Computed properties of CsH2AsO4 (P21)

This crystal was derived from CsH2PO4 (P21) by replacing P by As.

VASP relaxed the cell in PBE, with PBE PAW potentials (H, O, As, Cs_sv), a 520 eV cutoff, Gaussian smearing of 0.02 eV. That geometry also served for the hybrid HSE06@PBE (GPAW). A copy was also relaxed with the machine-learned potential MACE-MPA-0.

Computing times, on virtual CPUs of a shared server
Method | k-points | One run
PBE (VASP) | 5×4×3 | not given
HSE06@PBE (GPAW) | 3×2×2 | 3.2 min on 4 CPUs
MACE-MPA-0 | n/a | 1 s on 1 CPU
One run is the wall time to compute the 16-atom cell from scratch, at fixed geometry with those k-points, plus any analysis of its bands, orbitals and charges, which differs between methods.

Property | Method and value
Band gap (eV) | PBE gives 3.80, HSE06@PBE gives 5.68
Formation energy (eV/atom) | PBE gives −1.375, MACE-MPA-0 gives −1.538
Volume per atom (Å³) | PBE gives 17.05, MACE-MPA-0 gives 17.05
Mean static permittivity | PBE gives 6.6
Bulk modulus (GPa) | PBE gives 17, MACE-MPA-0 gives 16
Harmonic-mean electron mass (m_e) | PBE gives 0.571
Long-wavelength refractive index | PBE gives 1.57
Shear modulus (GPa) | PBE gives 7, MACE-MPA-0 gives 6

In PBE the gap is indirect; the valence edge is mainly O p; the conduction edge is mainly O p, O s and As s.

At 0 K, PBE finds no imaginary vibration at the zone centre, though MACE-MPA-0 finds a vibration that is very soft or unstable.

The crystal is monoclinic, P21 (No. 4), with a = 5.092 Å, b = 6.745 Å, c = 8.247 Å, β = 105.7°. Its sites are H 2a (0.006, 0.475, 0.959), 2a (0.687, 0.226, 0.353); O 2a (0.164, 0.995, 0.143), 2a (0.253, 0.409, 0.096), 2a (0.026, 0.788, 0.662), 2a (0.516, 0.195, 0.392); As 2a (0.209, 0.234, 0.234); Cs 2a (0.299, 0.222, 0.729). As has 4 O at 1.69 to 1.77 Å.